Computed properties of Fe2S3N (Cc)

This crystal was modelled from FeN2 (Pnnm) by replacing 75% of the N by S in an ordered pattern, then rearranging the S and N atoms into a pattern of space group Cc.

r2SCAN: meta-GGA DFT (our DFT code), gave the structure
PBEsol: plane-wave DFT (our DFT code), relaxed for itself
PET-OMat-S: machine-learned potential, relaxed for itself

Computing times, on virtual CPUs of a shared AMD EPYC server
Method | k-points | One run
r2SCAN (our DFT code) | 6×6×6 | 4.6 min on 1 CPU
r2SCAN (VASP) | 6×6×6 | not given
PBEsol (our DFT code) | 6×6×6 | 2.3 min on 1 CPU
r2SCAN+rVV10 (our DFT code) | 6×6×6 | 3.9 min on 1 CPU
HSE12s (our DFT code) | 6×6×6 | 6.5 min on 8 CPUs
HSE06 (VASP) | 4×4×4 | not given
RPA@PBEsol (VASP) | n/a | not given
PET-OMat-S | n/a | under 1 s on 1 CPU
PBEsol+DMFT (w2dynamics) | 8×8×8 | not given
One run is the wall time to compute the 12-atom cell from scratch, at fixed geometry with those k-points, plus any analysis of its bands, orbitals and charges, which differs between methods. The RPA's time for a cell covers about twenty starts of its program, on the primitive cell and several k-meshes, which count as one run. DMFT's k-points and times are for primitive cells, which can have fewer atoms, and one run covers its bands and all the iterations of its loop.

r2SCAN tends to overstate a metal's moments. The formation energy's elemental references include the S8 molecule. The density of states is a broadened average over interpolated bands, and can be 20% or more from the value at the Fermi level itself. The spins were started parallel, and another order may lie lower.

data_Fe2S3N
_symmetry_space_group_name_H-M 'Cc'
_symmetry_Int_Tables_number 9
_cell_length_a 6.324
_cell_length_b 10.474
_cell_length_c 5.314
_cell_angle_alpha 90
_cell_angle_beta 126.09
_cell_angle_gamma 90
loop_
_atom_site_label
_atom_site_fract_x
_atom_site_fract_y
_atom_site_fract_z
S1 0.0295 0.0819 0.8207
S2 0.0203 0.4416 0.2961
S3 0.219 0.6866 0.1778
N1 0.1874 0.1806 0.1445
Fe1 0.1296 0.1248 0.4737
Fe2 0.0889 0.6358 0.4743

Formation energy (eV/atom): r2SCAN gives −0.190, PBEsol gives −0.394, PET-OMat-S gives −0.211
Spin moment per atom (μB): r2SCAN gives 0.16, PBEsol gives 0.08
Volume per atom (Å³): r2SCAN gives 11.85, PBEsol gives 11.40, PET-OMat-S gives 11.94
Bulk modulus (GPa): PET-OMat-S gives 160
Density of states within 0.4 eV of E_F (states/eV per atom): r2SCAN gives 0.18, PBEsol gives 0.37

It has no band gap in r2SCAN, and the states at the Fermi level are mainly Fe d. The hybrid HSE06 in our DFT code has no result, as its electronic state failed the program's own checks. Dynamical mean-field theory (PBEsol+DMFT in w2dynamics; U = 7.2 eV and J = 0.82 eV on Fe d; a static U of 6 eV on N p and 3 eV on S p) describes the paramagnet at 600 K. Such results depend on U and J, and some true Mott insulators stay metals. The paramagnet is a Fermi liquid. It has a mass enhancement of 1.5 and no large unscreened d moment.

At 0 K, PET-OMat-S finds a vibration that is very soft or unstable. The RPA's numerical error is about 5 meV per atom in a crystal with a clear gap and 15 in one without (40 in a magnetic metal), or at times three times that, so it doesn't resolve smaller differences. Its formation energies count from magnetic elements whose own energies can be 0.1 to 0.2 eV per atom off. In RPA@PBEsol (VASP), at the r2SCAN geometry and so with some strain energy, this crystal's formation energy from the elements is −0.240 eV/atom, and another ordering, of space group Pm, lies 33 meV/atom higher.